Relaxed structures: Si2CGe

In Si2CGe, one C atom in 8 was replaced by N or O. All runs used one cell of 32 atoms, in which the atoms and the lattice relaxed.

Si2CGe (Pmm2), relaxed in r2SCAN (VASP):
{"group": "Pmm2", "cell": {"a": 3.46, "b": 3.543, "c": 5.065}, "sites": [["C", "1d", 0.5, 0.5, 0.5121], ["Ge", "1c", 0.5, 0, 0.2915], ["Si", "1a", 0, 0, 0.9897], ["Si", "1b", 0, 0.5, 0.7066]]}

N substituting for C in Si2CGe (Pmm2), 1 in 8, relaxed in r2SCAN (VASP):
{"group": "Fmm2", "cell": {"a": 12.92, "b": 14.862, "c": 10.265}, "sites": [["C", "4a", 0, 0, 0.2462], ["C", "8b", 0.25, 0.25, 0.2474], ["C", "8c", 0, 0.2376, 0.2453], ["C", "8d", 0.2487, 0, 0.7471], ["Ge", "8c", 0, 0.1204, 0.347], ["Ge", "8c", 0, 0.1368, 0.8347], ["Ge", "16e", 0.2492, 0.1246, 0.3457], ["N", "4a", 0, 0, 0.7441], ["Si", "8d", 0.1211, 0, 0.6504], ["Si", "8d", 0.1257, 0, 0.1447], ["Si", "16e", 0.1225, 0.1246, 0.0096], ["Si", "16e", 0.1239, 0.125, 0.5174], ["Si", "16e", 0.1255, 0.2468, 0.1464]]}

N substituting for C in Si2CGe (Pmm2), 1 in 8, relaxed in PBEsol (VASP):
{"group": "Fmm2", "cell": {"a": 12.797, "b": 14.867, "c": 10.274}, "sites": [["C", "4a", 0, 0, 0.2476], ["C", "8b", 0.25, 0.25, 0.2485], ["C", "8c", 0, 0.2366, 0.2458], ["C", "8d", 0.2486, 0, 0.7483], ["Ge", "8c", 0, 0.1201, 0.346], ["Ge", "8c", 0, 0.1366, 0.8302], ["Ge", "16e", 0.2498, 0.1247, 0.3443], ["N", "4a", 0, 0, 0.7461], ["Si", "8d", 0.1213, 0, 0.6509], ["Si", "8d", 0.1257, 0, 0.1456], ["Si", "16e", 0.1207, 0.1242, 0.0098], ["Si", "16e", 0.124, 0.1253, 0.5183], ["Si", "16e", 0.1254, 0.2463, 0.1467]]}

O substituting for C in Si2CGe (Pmm2), 1 in 8, relaxed in r2SCAN (VASP):
32
Lattice="-0.2135 -7.0188 -4.9684 0.1855 7.0554 -5.0196 7.1245 0.2236 -4.9738" pbc="T T T"
Si 5.242 0.199 -13.459
C 5.492 1.99 -12.525
Ge 7.038 -1.586 -11.451
Si 3.377 0.209 -10.082
Si 3.522 -3.293 -9.995
Si 6.983 0.122 -9.946
Si 7.183 7.223 -9.931
Si 3.686 3.767 -9.843
Si 5.309 -3.366 -8.567
Si 5.164 0.133 -8.572
Si 1.815 3.487 -8.555
Si 1.875 -3.14 -8.469
Si 1.673 0.161 -8.538
Si 5.43 3.671 -8.443
C 5.21 1.831 -7.552
C 5.467 5.456 -7.568
O 2.299 -4.376 -7.456
C 5.24 -1.606 -7.524
C 1.73 -1.493 -7.532
C 1.778 1.821 -7.537
C 1.766 5.155 -7.54
Ge 7.074 1.671 -6.663
Ge 3.648 5.417 -6.54
Ge 3.674 -4.949 -6.362
Ge 0.082 1.732 -6.391
Ge 3.498 1.867 -6.385
Ge 6.984 -1.684 -6.31
Ge 3.45 -1.523 -6.338
Si -0.03 -3.713 -5.143
Si 0.178 3.411 -4.767
Si 3.336 0.225 -4.707
Si 1.442 -0.179 -3.363

O substituting for C in Si2CGe (Pmm2), 1 in 8, relaxed in PBEsol (VASP):
32
Lattice="-0.2181 -6.9799 -4.9711 0.1901 7.0143 -5.0196 7.1045 0.2266 -4.9751" pbc="T T T"
Si 5.226 0.205 -13.453
C 5.488 1.981 -12.526
Ge 7.022 -1.581 -11.465
Si 3.356 0.206 -10.09
Si 3.522 -3.265 -9.999
Si 6.959 0.119 -9.944
Si 3.677 3.764 -9.838
Si 5.302 -3.343 -8.56
Si 5.138 0.127 -8.567
Si 1.807 3.467 -8.551
Si 1.872 -3.122 -8.47
Si 1.66 0.163 -8.536
Si 5.417 3.644 -8.428
C 5.188 1.818 -7.555
C 5.464 5.429 -7.569
O 2.288 -4.38 -7.46
C 5.224 -1.596 -7.521
C 1.72 -1.481 -7.527
C 1.78 1.812 -7.532
C 1.755 5.124 -7.534
Ge 7.078 1.669 -6.719
Ge 3.636 5.39 -6.568
Ge 3.676 -4.915 -6.359
Ge 3.438 -1.498 -6.353
Ge 0.088 1.717 -6.404
Ge 3.492 1.857 -6.393
Ge 6.957 -1.676 -6.313
Si -0.029 -3.715 -5.154
Si 6.97 0.192 -4.922
Si 0.183 3.374 -4.754
Si 3.315 0.236 -4.693
Si 1.43 -0.162 -3.345
